Crystal record: Sr3Zr3In2N2 (P-4m2)

The starting structure is that of Gd3InN (Pm-3m), with Gd replaced by equal parts of Sr and Zr in one ordered arrangement.

Structure relaxed by PBEsol in the program Quantum ESPRESSO. Relaxed separately: the machine-learned potential PET-OMat-S.

Computing times, on virtual CPUs of a shared server
Method | k-points | One run
PBEsol (Quantum ESPRESSO) | 7×7×4 | 2.2 min on 8 CPUs
PET-OMat-S | n/a | under 1 s on 1 CPU
One run is the wall time to compute the 10-atom cell from scratch, at fixed geometry with those k-points, plus any analysis of its bands, orbitals and charges, which differs between methods.

A machine-learned potential finds that this structure, once disturbed, distorts and gains at least 19 meV per atom. The density of states is a broadened average over interpolated bands, and can be 20% or more from the value at the Fermi level itself.

Property | Method and value
Formation energy (eV/atom) | PBEsol gives −0.611, PET-OMat-S gives −0.542
Volume per atom (Å³) | PBEsol gives 21.79, PET-OMat-S gives 22.96
Density of states at E_F (states/eV per atom) | PBEsol gives 0.57

It has no band gap in PBEsol, and the states at the Fermi level are mainly Zr d.

At 0 K, PET-OMat-S finds it unstable, with imaginary vibration at the zone centre (down to 158i cm⁻¹).

The crystal is tetragonal (P-4m2). Its primitive cell in JSON:
{"lattice_angstrom": [[-4.7747, 0.0, 0.0], [0.0, -4.7747, 0.0], [0.0, 0.0, 9.5599]], "species": ["N", "N", "Sr", "Sr", "Sr", "Zr", "Zr", "Zr", "In", "In"], "fractional": [[0.0, 0.0, 0.7755], [0.0, 0.0, 0.2245], [0.0, 0.5, 0.7417], [0.0, 0.0, 0.5], [0.5, 0.0, 0.2583], [0.0, 0.0, 0.0], [0.5, 0.0, 0.7753], [0.0, 0.5, 0.2247], [0.5, 0.5, 0.0], [0.5, 0.5, 0.5]]}